Computed properties of Ta3Co4Cu (Pmmm)

Ta3Co4Cu was built from Ta3Ru4Cu (Pmmm) by replacing Ru by Co.

Method
PBEsol: plane-wave DFT (VASP), gave the structure
MACE-MPA-0: machine-learned potential, relaxed for itself

Computing times, on virtual CPUs of a shared AMD EPYC server
Method | k-points | One run
PBEsol (VASP) | 11×9×4 | not given
MACE-MPA-0 | n/a | under 1 s on 1 CPU
PBEsol+DMFT (w2dynamics) | 10×10×4 | 16 min on 16 CPUs
One run is the wall time to compute the 8-atom cell from scratch, at fixed geometry with those k-points, plus any analysis of its bands, orbitals and charges, which differs between methods. DMFT's k-points and times are for primitive cells, which can have fewer atoms, and one run covers its bands and all the iterations of its loop.

A machine-learned potential finds that this structure, once disturbed, distorts and gains at least 13 meV per atom. The density of states is a broadened average over interpolated bands, and can be 20% or more from the value at the Fermi level itself. The spins were started parallel, and another order may lie lower.

Properties
Property | PBEsol | MACE-MPA-0
Formation energy (eV/atom) | −0.105 | −0.130
Spin moment per atom (μB) | 0.10 | n/a
Volume per atom (Å³) | 12.89 | 13.31
Bulk modulus (GPa) | n/a | 209
Density of states at E_F (states/eV per atom) | 1.06 | n/a

It has no band gap in PBEsol, and the states at the Fermi level are mainly Co d and Ta d. r2SCAN in the program VASP has no result, as it relaxes the crystal to another structure. Dynamical mean-field theory (PBEsol+DMFT in w2dynamics; U = 7.3 eV and J = 0.88 eV on Co d; U = 9.4 eV and J = 0.98 eV on Cu d) describes the paramagnet at 600 K. Such results depend on U and J. The paramagnet is a Fermi liquid. It has a mass enhancement of 1.4 and no large unscreened d moment.

Stability
At 0 K, MACE-MPA-0 finds it unstable, with imaginary vibration in a supercell of 64 atoms (down to 67i cm⁻¹).

Structure
{"space_group": "Pmmm (No. 47)", "abc_angstrom": [3.396, 3.864, 7.861], "angles": [90, 90, 90], "sites": [["Cu", "1c", 0, 0, 0.5], ["Co", "1f", 0.5, 0.5, 0], ["Co", "1h", 0.5, 0.5, 0.5], ["Co", "2s", 0.5, 0, 0.2602], ["Ta", "1a", 0, 0, 0], ["Ta", "2r", 0, 0.5, 0.2638]]}